Relaxed structures: CdMnZnS3

Biaxial strain was applied to CdMnZnS3 in the (001) plane. Positive strain is tensile. Indices refer to the conventional cell of the ordered crystal (Imm2). On the tetragonal axes of the simpler crystal in which Mn and Zn aren't told apart, (001) is of the type {001}. The atoms and the rest of the lattice relaxed, so that the only stress is the imposed one.

CdMnZnS3 (Imm2), spin-polarized, relaxed in PBEsol (GPAW):
{"group": "Imm2", "cell": {"a": 3.869, "b": 3.886, "c": 16.823}, "sites": [["Cd", "2a", 0, 0, 0.0009], ["Mn", "2a", 0, 0, 0.3285], ["S", "2b", 0, 0.5, 0.0942], ["S", "2b", 0, 0.5, 0.4063], ["S", "2b", 0, 0.5, 0.7488], ["Zn", "2a", 0, 0, 0.6714]]}

CdMnZnS3 (Imm2), -1.5% biaxial strain in the (001) plane, spin-polarized, relaxed in PBEsol (GPAW):
{"group": "Imm2", "cell": {"a": 3.811, "b": 3.828, "c": 17.154}, "sites": [["Cd", "2a", 0, 0, 0.0009], ["Mn", "2a", 0, 0, 0.3285], ["S", "2b", 0, 0.5, 0.0941], ["S", "2b", 0, 0.5, 0.4066], ["S", "2b", 0, 0.5, 0.7487], ["Zn", "2a", 0, 0, 0.6713]]}

CdMnZnS3 (Imm2), -0.75% biaxial strain in the (001) plane, spin-polarized, relaxed in PBEsol (GPAW):
{"group": "Imm2", "cell": {"a": 3.84, "b": 3.857, "c": 16.989}, "sites": [["Cd", "2a", 0, 0, 0.0009], ["Mn", "2a", 0, 0, 0.3285], ["S", "2b", 0, 0.5, 0.0942], ["S", "2b", 0, 0.5, 0.4064], ["S", "2b", 0, 0.5, 0.7487], ["Zn", "2a", 0, 0, 0.6713]]}

CdMnZnS3 (Imm2), +0.75% biaxial strain in the (001) plane, spin-polarized, relaxed in PBEsol (GPAW):
{"group": "Imm2", "cell": {"a": 3.898, "b": 3.915, "c": 16.654}, "sites": [["Cd", "2a", 0, 0, 0.0008], ["Mn", "2a", 0, 0, 0.3284], ["S", "2b", 0, 0.5, 0.0943], ["S", "2b", 0, 0.5, 0.4061], ["S", "2b", 0, 0.5, 0.7489], ["Zn", "2a", 0, 0, 0.6715]]}

CdMnZnS3 (Imm2), +1.5% biaxial strain in the (001) plane, spin-polarized, relaxed in PBEsol (GPAW):
{"group": "Imm2", "cell": {"a": 3.927, "b": 3.944, "c": 16.481}, "sites": [["Cd", "2a", 0, 0, 0.0008], ["Mn", "2a", 0, 0, 0.3284], ["S", "2b", 0, 0.5, 0.0943], ["S", "2b", 0, 0.5, 0.4059], ["S", "2b", 0, 0.5, 0.7489], ["Zn", "2a", 0, 0, 0.6716]]}

CdMnZnS3 (Imm2), +1.5% biaxial strain in the (001) plane, other dimensions held, spin-polarized, relaxed in PBEsol (GPAW):
{"group": "Imm2", "cell": {"a": 3.927, "b": 3.944, "c": 16.823}, "sites": [["Cd", "2a", 0, 0, 0.0009], ["Mn", "2a", 0, 0, 0.3285], ["S", "2b", 0, 0.5, 0.0941], ["S", "2b", 0, 0.5, 0.4064], ["S", "2b", 0, 0.5, 0.7487], ["Zn", "2a", 0, 0, 0.6713]]}
